Orthorhombic Zn4HgTe5 from first principles

Zn4HgTe5 was modelled from Cd4HgTe5 (Imm2; itself made from CdTe by substitution) by replacing Cd by Zn.

Structure relaxed by PBE in the program VASP. Also run on that structure: the hybrid PBE0@PBE (GPAW) and GLLB-SC (GPAW). Relaxed separately: the machine-learned potential PET-MAD-S 1.6+D3(BJ).

Computing times, on virtual CPUs of a shared server
Method | k-points | One run
PBE (VASP) | 5×5×5 | not given
GLLB-SC (GPAW) | 5×5×5 | 4.7 min on 4 CPUs
PBE0@PBE (GPAW) | 3×3×3 | 12 min on 4 CPUs
PET-MAD-S 1.6+D3(BJ) | n/a | under 1 s on 1 CPU
One run is the wall time to compute the 10-atom cell from scratch, at fixed geometry with those k-points, plus any analysis of its bands, orbitals and charges, which differs between methods.

Spin-orbit coupling is left out of the properties listed below, though the crystal holds Hg and Te.

{"space_group": "Imm2 (No. 44)", "abc_angstrom": [4.437, 22.176, 6.269], "angles": [90, 90, 90], "sites": [["Zn", "4d", 0, 0.2973, 0.999], ["Zn", "4d", 0, 0.1033, 0.001], ["Te", "2a", 0, 0, 0.7821], ["Te", "4d", 0, 0.2001, 0.7435], ["Te", "4d", 0, 0.3936, 0.7415], ["Hg", "2b", 0.5, 0, 0.4978]]}

Zn has 4 Te at 2.67 to 2.70 Å; Hg has 4 Te at 2.85 Å.

At 0 K, PBE finds no imaginary vibration at the zone centre.

Band gap (eV): PBE gives 0.53, PBE0@PBE gives 1.99, GLLB-SC gives 1.04
Formation energy (eV/atom): PBE gives −0.396, PET-MAD-S 1.6+D3(BJ) gives −0.486
Volume per atom (Å³): PBE gives 30.84, PET-MAD-S 1.6+D3(BJ) gives 29.20
Bulk modulus (GPa): PBE gives 42, PET-MAD-S 1.6+D3(BJ) gives 48
Harmonic-mean electron mass (m_e): PBE gives 0.050, GLLB-SC gives 0.066
Harmonic-mean hole mass (m_e): PBE gives 0.13, GLLB-SC gives 0.17

In PBE the gap is direct; the valence edge is mainly Te p; the conduction edge is mainly Zn s and Te s.